Relaxed structures: Pd6AuCu2Sn3

The amount of Ga in Pd6AuCu2Sn3 was varied, by putting it in place of one Cu atom in cells of 48 and 24 atoms. In each cell the atoms and the lattice relaxed.

Pd6AuCu2Sn3 (Pmmm), relaxed in HSEsol:
{"group": "Pmmm", "cell": {"a": 3.825, "b": 4.005, "c": 12.053}, "sites": [["Au", "1e", 0, 0.5, 0], ["Cu", "2r", 0, 0.5, 0.3367], ["Pd", "1b", 0.5, 0, 0], ["Pd", "1h", 0.5, 0.5, 0.5], ["Pd", "2s", 0.5, 0, 0.3371], ["Pd", "2t", 0.5, 0.5, 0.1743], ["Sn", "1c", 0, 0, 0.5], ["Sn", "2q", 0, 0, 0.1738]]}

Ga substituting for Cu in Pd6AuCu2Sn3 (Pmmm), 12.5% Ga, relaxed in r2SCAN:
{"group": "Fmm2", "cell": {"a": 8.26, "b": 15.142, "c": 24.525}, "sites": [["Au", "4a", 0, 0, 0.249], ["Au", "4a", 0, 0, 0.7513], ["Au", "8c", 0, 0.2493, 0.7493], ["Cu", "4a", 0, 0, 0.081], ["Cu", "4a", 0, 0, 0.4183], ["Cu", "4a", 0, 0, 0.5822], ["Cu", "8c", 0, 0.248, 0.9193], ["Cu", "8c", 0, 0.2492, 0.0817], ["Ga", "4a", 0, 0, 0.9185], ["Pd", "8c", 0, 0.1212, 0.6614], ["Pd", "8c", 0, 0.1219, 0.1604], ["Pd", "8c", 0, 0.122, 0.9999], ["Pd", "8c", 0, 0.1261, 0.8394], ["Pd", "8c", 0, 0.1286, 0.4992], ["Pd", "8c", 0, 0.1315, 0.3399], ["Pd", "16e", 0.2474, 0.111, 0.9192], ["Pd", "16e", 0.2493, 0.1344, 0.5808], ["Pd", "16e", 0.2496, 0.1263, 0.2496], ["Sn", "8b", 0.25, 0.25, 0.1654], ["Sn", "8b", 0.25, 0.25, 0.3402], ["Sn", "8b", 0.25, 0.25, 0.4945], ["Sn", "8d", 0.2393, 0, 0.331], ["Sn", "8d", 0.2402, 0, 0.5077], ["Sn", "8d", 0.2497, 0, 0.1612]]}

Ga substituting for Cu in Pd6AuCu2Sn3 (Pmmm), 12.5% Ga, relaxed in PBEsol:
{"group": "Fmm2", "cell": {"a": 8.125, "b": 15.259, "c": 24.218}, "sites": [["Au", "4a", 0, 0, 0.2486], ["Au", "4a", 0, 0, 0.7509], ["Au", "8c", 0, 0.2492, 0.7495], ["Cu", "4a", 0, 0, 0.0811], ["Cu", "4a", 0, 0, 0.4184], ["Cu", "4a", 0, 0, 0.5828], ["Cu", "8c", 0, 0.2481, 0.9189], ["Cu", "8c", 0, 0.2492, 0.0817], ["Ga", "4a", 0, 0, 0.9188], ["Pd", "8c", 0, 0.122, 0.9998], ["Pd", "8c", 0, 0.1222, 0.6623], ["Pd", "8c", 0, 0.1228, 0.1614], ["Pd", "8c", 0, 0.1249, 0.8385], ["Pd", "8c", 0, 0.1288, 0.4994], ["Pd", "8c", 0, 0.1303, 0.3387], ["Pd", "16e", 0.2485, 0.1145, 0.9189], ["Pd", "16e", 0.2494, 0.1316, 0.5811], ["Pd", "16e", 0.2494, 0.1262, 0.2498], ["Sn", "8b", 0.25, 0.25, 0.1645], ["Sn", "8b", 0.25, 0.25, 0.3396], ["Sn", "8b", 0.25, 0.25, 0.496], ["Sn", "8d", 0.2389, 0, 0.5063], ["Sn", "8d", 0.2393, 0, 0.3319], ["Sn", "8d", 0.2498, 0, 0.1615]]}

Ga substituting for Cu in Pd6AuCu2Sn3 (Pmmm), 25% Ga, relaxed in r2SCAN:
24
Lattice="0 3.6268 4.1684 0 3.6268 -4.1684 -12.7725 -3.6268 0" pbc="T T T"
Cu -8.518 0 -2.084
Pd -2.347 1.641 -2.084
Pd -10.44 2.139 -2.084
Pd -6.366 2.126 -2.084
Cu -4.175 3.627 -2.084
Au -0.104 3.627 -2.084
Sn -10.631 0 -0.28
Sn -6.359 0 -0.276
Sn -2.18 3.627 -0.114
Pd -12.719 -1.813 0
Pd -8.438 -1.813 0
Pd -12.719 1.813 0
Pd -8.438 1.813 0
Pd -4.323 1.813 0
Pd -4.323 5.44 0
Sn -2.18 0 0.114
Sn -10.631 3.627 0.28
Sn -6.359 3.627 0.276
Ga -8.423 0 2.084
Pd -10.44 1.488 2.084
Pd -6.366 1.501 2.084
Pd -2.347 1.986 2.084
Cu -4.384 3.627 2.084
Au -0.059 3.627 2.084

Ga substituting for Cu in Pd6AuCu2Sn3 (Pmmm), 25% Ga, relaxed in PBEsol:
24
Lattice="0 3.6194 4.1303 0 3.6194 -4.1303 -12.6535 -3.6194 0" pbc="T T T"
Cu -8.438 0 -2.065
Pd -2.304 1.678 -2.065
Pd -10.373 2.131 -2.065
Pd -6.299 2.126 -2.065
Cu -4.134 3.619 -2.065
Au -0.096 3.619 -2.065
Sn -10.529 0 -0.275
Sn -6.299 0 -0.282
Sn -2.161 3.619 -0.087
Pd -12.608 -1.81 0
Pd -8.364 -1.81 0
Pd -12.608 1.81 0
Pd -8.364 1.81 0
Pd -4.28 1.81 0
Pd -4.28 5.429 0
Sn -2.161 0 0.087
Sn -10.529 3.619 0.275
Sn -6.299 3.619 0.282
Ga -8.355 0 2.065
Pd -10.373 1.488 2.065
Pd -6.299 1.493 2.065
Pd -2.304 1.942 2.065
Cu -4.312 3.619 2.065
Au -0.073 3.619 2.065

Ga substituting for Cu in Pd6AuCu2Sn3 (Pmmm), 25% Ga, relaxed in HSE06:
24
Lattice="0 3.5923 4.2052 0 3.5923 -4.2052 -12.7896 -3.5923 0" pbc="T T T"
Cu -8.523 0 -2.103
Pd -2.317 1.661 -2.103
Pd -10.454 2.081 -2.103
Pd -6.397 2.083 -2.103
Cu -4.198 3.592 -2.103
Au -0.031 3.592 -2.103
Sn -6.358 0 -0.255
Sn -10.663 0 -0.236
Sn -2.172 3.592 -0.096
Pd -8.452 -1.796 0
Pd -8.452 1.796 0
Pd -4.318 1.796 0
Pd -0.012 1.796 0
Pd -4.318 5.388 0
Pd -0.012 5.388 0
Sn -2.172 0 0.096
Sn -10.663 3.592 0.236
Sn -6.358 3.592 0.255
Ga -8.45 0 2.103
Pd -10.454 1.511 2.103
Pd -6.397 1.51 2.103
Pd -2.317 1.932 2.103
Cu -4.375 3.592 2.103
Au -0.033 3.592 2.103

Ga substituting for Cu in Pd6AuCu2Sn3 (Pmmm), 25% Ga, relaxed in HSEsol:
24
Lattice="0 3.5693 4.1493 0 3.5693 -4.1493 -12.6327 -3.5693 0" pbc="T T T"
Cu -8.423 0 -2.075
Pd -2.291 1.658 -2.075
Pd -10.333 2.073 -2.075
Pd -6.31 2.073 -2.075
Cu -4.144 3.569 -2.075
Au -0.039 3.569 -2.075
Sn -6.281 0 -0.26
Sn -10.529 0 -0.24
Sn -2.146 3.569 -0.09
Pd -8.345 -1.785 0
Pd -8.345 1.785 0
Pd -4.268 1.785 0
Pd -0.007 1.785 0
Pd -4.268 5.354 0
Pd -0.007 5.354 0
Sn -2.146 0 0.09
Sn -10.529 3.569 0.24
Sn -6.281 3.569 0.26
Ga -8.345 0 2.075
Pd -10.333 1.497 2.075
Pd -6.31 1.497 2.075
Pd -2.291 1.912 2.075
Cu -4.312 3.569 2.075
Au -0.042 3.569 2.075
